Relaxed structures: Ti4Co7Ge6

Hydrostatic pressure was applied to Ti4Co7Ge6. The atoms and the lattice relaxed at each pressure.

Ti4Co7Ge6 (Im-3m), at 1.5 GPa, relaxed in PBE:
{"group": "Im-3m", "cell": {"a": 7.636}, "sites": [["Co", "2a", 0, 0, 0], ["Co", "12d", 0, 0.25, 0.5], ["Ge", "12e", 0, 0, 0.3126], ["Ti", "8c", 0.25, 0.25, 0.25]]}

Ti4Co7Ge6 (Im-3m), at 3 GPa, relaxed in PBE:
{"group": "Im-3m", "cell": {"a": 7.616}, "sites": [["Co", "2a", 0, 0, 0], ["Co", "12d", 0, 0.25, 0.5], ["Ge", "12e", 0, 0, 0.3124], ["Ti", "8c", 0.25, 0.25, 0.25]]}

Ti4Co7Ge6 (Im-3m), at 4.5 GPa, relaxed in PBE:
{"group": "Im-3m", "cell": {"a": 7.596}, "sites": [["Co", "2a", 0, 0, 0], ["Co", "12d", 0, 0.25, 0.5], ["Ge", "12e", 0, 0, 0.3121], ["Ti", "8c", 0.25, 0.25, 0.25]]}

Ti4Co7Ge6 (Im-3m), at 6 GPa, relaxed in PBE:
{"group": "Im-3m", "cell": {"a": 7.577}, "sites": [["Co", "2a", 0, 0, 0], ["Co", "12d", 0, 0.25, 0.5], ["Ge", "12e", 0, 0, 0.3119], ["Ti", "8c", 0.25, 0.25, 0.25]]}
